Magnetic moments of ScCr4As2 (P42/mnm)

The starting structure is that of TmNi4P2 (P42/mnm), with Ni replaced by Cr, Tm replaced by Sc, and P replaced by As.

Method
VASP relaxed the atoms and the lattice in PBE, with PBE PAW potentials (Sc_sv, Cr_pv, As), a 520 eV cutoff, Gaussian smearing of 0.1 eV and 4×4×7 k-points along the computed cell's own vectors. The spins are collinear and spin–orbit coupling is left out, so no moment has an orbital part. An atom's moment is the part within a sphere round it, so the atoms' moments needn't add up to the cell's. In a test, a search of spin orders like the one below ended with antiparallel spins for three in four known antiferromagnets, and with parallel ones for seven in eight ferromagnets.

Computing times, on virtual CPUs of a shared Intel Xeon server
Method | k-points | Work | Runs | Total CPU time
PBE (VASP) | 4×4×7 | 1 cell of 14 atoms, relaxed | 7 | 6.6 h
A total includes any relaxation, mostly from another method's geometry, and further runs for band edges, spin states, other properties or references, whose cells and meshes can differ.

A machine-learned potential finds that the relaxed structure, once disturbed, distorts and gains about 32 meV per atom or more. The PBE formation energy is against the pure elements, each relaxed by the same method, and has no fitted corrections. In a test on known compounds, such values lay typically 0.05 eV per atom from measured enthalpies, and over 0.18 in one case of ten. It doesn't show whether the crystal is stable against other compounds.

Structure
The crystal is tetragonal, P42/mnm (No. 136), with a = 6.984 Å, c = 4.024 Å. These and the sites are of the conventional cell, and the computed one has 14 atoms.

Element | Site | Position | Spin moment in PBE (μB)
Sc | 2b | 0, 0, 1/2 | 0.00
Cr | 8i | 0.1008, 0.3559, 0 | 0.00
As | 4g | 0.2056, 0.7944, 0 | 0.00

Results
Property | Method and value
Net spin moment of the 14-atom cell | PBE gives 0.00 μB
Formation energy | PBE gives −0.265 eV/atom
Volume | PBE gives 14.02 Å³ per atom

In PBE the state given has no atom with a moment of 0.1 μB or more, and no gap or one of under 0.1 eV. Its spins started with sizes of 3 μB on Cr. The crystal was first relaxed from a start with parallel spins, and two other patterns of signs were then tried at that geometry. The first state is the one given. The nearest other had antiparallel spins that cancel, and lay within 1 meV per atom of Cr of it, above or below. So small a difference leaves the true order open. The relaxation kept the symmetry of the atoms and their starting spins. Any distortions of under 0.02 Å were then averaged out.